Relaxed structures: SnGe2STe2

In SnGe2STe2, a fraction x of the Sn atoms was replaced by Pb. Every composition used one cell of 12 atoms with 2 of these sites, and the atoms and the lattice relaxed.

SnGe2STe2 (Cm), relaxed in PBEsol:
{"group": "Cm", "cell": {"a": 7.157, "b": 4.131, "c": 10.329, "beta": 90.14}, "sites": [["Ge", "2a", 0.1648, 0.5, 0.3379], ["Ge", "2a", 0.498, 0.5, 0.9971], ["S", "2a", 0.169, 0.5, 0.8321], ["Sn", "2a", 0.3329, 0, 0.7019], ["Te", "2a", 0.001, 0, 0.4856], ["Te", "2a", 0.3344, 0, 0.1453]]}

SnGe2STe2 (Cm), relaxed in r2SCAN:
{"group": "Cm", "cell": {"a": 7.189, "b": 4.154, "c": 10.995, "beta": 90.02}, "sites": [["Ge", "2a", 0.0004, 0, 0.0079], ["Ge", "2a", 0.3338, 0, 0.3461], ["S", "2a", 0.3328, 0, 0.8204], ["Sn", "2a", 0.1666, 0.5, 0.7047], ["Te", "2a", 0.1665, 0.5, 0.1416], ["Te", "2a", 0.4999, 0.5, 0.4792]]}

SnPbGe4S2Te4 (Cm), relaxed in r2SCAN:
{"group": "Cm", "cell": {"a": 23.201, "b": 4.171, "c": 7.236, "beta": 108.1}, "sites": [["Ge", "2a", 0.0034, 0, 0.0074], ["Ge", "2a", 0.0052, 0.5, 0.5042], ["Ge", "2a", 0.1704, 0, 0.5066], ["Ge", "2a", 0.1718, 0.5, 0.0042], ["Pb", "2a", 0.3529, 0.5, 0.5197], ["S", "2a", 0.4131, 0.5, 0.2298], ["S", "2a", 0.4132, 0, 0.7603], ["Sn", "2a", 0.3538, 0, 0.0184], ["Te", "2a", 0.0709, 0, 0.7368], ["Te", "2a", 0.071, 0.5, 0.2384], ["Te", "2a", 0.2366, 0, 0.2388], ["Te", "2a", 0.2378, 0.5, 0.7354]]}

PbGe2STe2 (Cm), relaxed in PBEsol:
{"group": "Cm", "cell": {"a": 7.208, "b": 4.161, "c": 10.449, "beta": 90.24}, "sites": [["Ge", "2a", 0.1644, 0.5, 0.3316], ["Ge", "2a", 0.496, 0.5, 0.9993], ["Pb", "2a", 0.3335, 0, 0.7021], ["S", "2a", 0.1701, 0.5, 0.843], ["Te", "2a", 0.0017, 0, 0.4774], ["Te", "2a", 0.3343, 0, 0.1467]]}

PbGe2STe2 (Cm), relaxed in r2SCAN:
{"group": "Cm", "cell": {"a": 7.26, "b": 4.193, "c": 11.052, "beta": 90.04}, "sites": [["Ge", "2a", 0.1661, 0.5, 0.3385], ["Ge", "2a", 0.499, 0.5, 0.0089], ["Pb", "2a", 0.3335, 0, 0.7077], ["S", "2a", 0.1676, 0.5, 0.8324], ["Te", "2a", 0.0003, 0, 0.4705], ["Te", "2a", 0.3335, 0, 0.1421]]}
